Relaxed structures: GaBP2

In GaBP2, one P atom in 16 was replaced by Si, Se or Bi. All runs used one cell of 32 atoms, in which the atoms and the lattice relaxed.

Si substituting for P in GaBP2 (P-4m2), 1 in 16, spin-polarized, relaxed in r2SCAN (VASP):
{"group": "Fmm2", "cell": {"a": 13.843, "b": 13.957, "c": 10.376}, "sites": [["B", "8c", 0, 0.1247, 0.8767], ["B", "8c", 0, 0.1286, 0.3723], ["B", "16e", 0.2495, 0.1254, 0.3754], ["Ga", "8d", 0.1213, 0, 0.6287], ["Ga", "8d", 0.126, 0, 0.1266], ["Ga", "16e", 0.1252, 0.2489, 0.6244], ["P", "4a", 0, 0, 0.9807], ["P", "8b", 0.25, 0.25, 0.48], ["P", "8c", 0, 0.2494, 0.9795], ["P", "8d", 0.2483, 0, 0.4801], ["P", "16e", 0.1252, 0.1265, 0.2685], ["P", "16e", 0.1254, 0.1249, 0.7715], ["Si", "4a", 0, 0, 0.4723]]}

Si substituting for P in GaBP2 (P-4m2), 1 in 16, spin-polarized, relaxed in PBEsol (VASP):
{"group": "Fmm2", "cell": {"a": 13.777, "b": 13.894, "c": 10.357}, "sites": [["B", "8c", 0, 0.1245, 0.8768], ["B", "8c", 0, 0.1293, 0.3719], ["B", "16e", 0.2495, 0.1253, 0.3755], ["Ga", "8d", 0.121, 0, 0.6283], ["Ga", "8d", 0.1259, 0, 0.1268], ["Ga", "16e", 0.1253, 0.2487, 0.6245], ["P", "4a", 0, 0, 0.98], ["P", "8b", 0.25, 0.25, 0.4791], ["P", "8c", 0, 0.2492, 0.9789], ["P", "8d", 0.2483, 0, 0.4795], ["P", "16e", 0.1253, 0.1266, 0.2693], ["P", "16e", 0.1254, 0.1248, 0.7723], ["Si", "4a", 0, 0, 0.4709]]}

Se substituting for P in GaBP2 (P-4m2), 1 in 16, relaxed in r2SCAN (VASP):
{"group": "Fmm2", "cell": {"a": 13.898, "b": 14.167, "c": 10.289}, "sites": [["B", "8c", 0, 0.1226, 0.8763], ["B", "8c", 0, 0.1431, 0.3652], ["B", "16e", 0.2499, 0.1253, 0.3757], ["Ga", "8d", 0.124, 0, 0.1275], ["Ga", "8d", 0.1316, 0, 0.6329], ["Ga", "16e", 0.1253, 0.2496, 0.6247], ["P", "4a", 0, 0, 0.9797], ["P", "8b", 0.25, 0.25, 0.4794], ["P", "8c", 0, 0.2446, 0.979], ["P", "8d", 0.2496, 0, 0.9796], ["P", "16e", 0.125, 0.1259, 0.7707], ["P", "16e", 0.1251, 0.1269, 0.269], ["Se", "4a", 0, 0, 0.4805]]}

Se substituting for P in GaBP2 (P-4m2), 1 in 16, relaxed in PBEsol (VASP):
{"group": "Fmm2", "cell": {"a": 13.836, "b": 14.07, "c": 10.279}, "sites": [["B", "8c", 0, 0.123, 0.8761], ["B", "8c", 0, 0.1401, 0.3662], ["B", "16e", 0.2499, 0.1253, 0.3756], ["Ga", "8d", 0.1244, 0, 0.1269], ["Ga", "8d", 0.1324, 0, 0.6332], ["Ga", "16e", 0.1253, 0.2496, 0.6247], ["P", "4a", 0, 0, 0.979], ["P", "8b", 0.25, 0.25, 0.4785], ["P", "8c", 0, 0.2455, 0.9786], ["P", "8d", 0.2496, 0, 0.9781], ["P", "16e", 0.1249, 0.1262, 0.7718], ["P", "16e", 0.1254, 0.1265, 0.2696], ["Se", "4a", 0, 0, 0.479]]}

Bi substituting for P in GaBP2 (P-4m2), 1 in 16, relaxed in r2SCAN (VASP):
{"group": "Fmm2", "cell": {"a": 14.072, "b": 14.137, "c": 10.389}, "sites": [["B", "8c", 0, 0.1219, 0.8765], ["B", "8c", 0, 0.141, 0.3628], ["B", "16e", 0.2499, 0.1273, 0.3764], ["Bi", "4a", 0, 0, 0.4855], ["Ga", "8d", 0.1226, 0, 0.1262], ["Ga", "8d", 0.1404, 0, 0.6391], ["Ga", "16e", 0.1257, 0.2485, 0.6223], ["P", "4a", 0, 0, 0.9801], ["P", "8b", 0.25, 0.25, 0.4805], ["P", "8c", 0, 0.2448, 0.9779], ["P", "8d", 0.2463, 0, 0.9802], ["P", "16e", 0.1256, 0.1282, 0.266], ["P", "16e", 0.1269, 0.1265, 0.7723]]}

Bi substituting for P in GaBP2 (P-4m2), 1 in 16, relaxed in PBEsol (VASP):
{"group": "Fmm2", "cell": {"a": 13.978, "b": 14.074, "c": 10.373}, "sites": [["B", "8c", 0, 0.1215, 0.8764], ["B", "8c", 0, 0.1411, 0.3626], ["B", "16e", 0.2497, 0.1273, 0.3764], ["Bi", "4a", 0, 0, 0.4849], ["Ga", "8d", 0.1229, 0, 0.1265], ["Ga", "8d", 0.1413, 0, 0.6397], ["Ga", "16e", 0.1255, 0.2484, 0.6224], ["P", "4a", 0, 0, 0.9796], ["P", "8b", 0.25, 0.25, 0.4797], ["P", "8c", 0, 0.2445, 0.9769], ["P", "8d", 0.2463, 0, 0.9781], ["P", "16e", 0.1258, 0.1283, 0.2668], ["P", "16e", 0.1267, 0.1267, 0.7733]]}
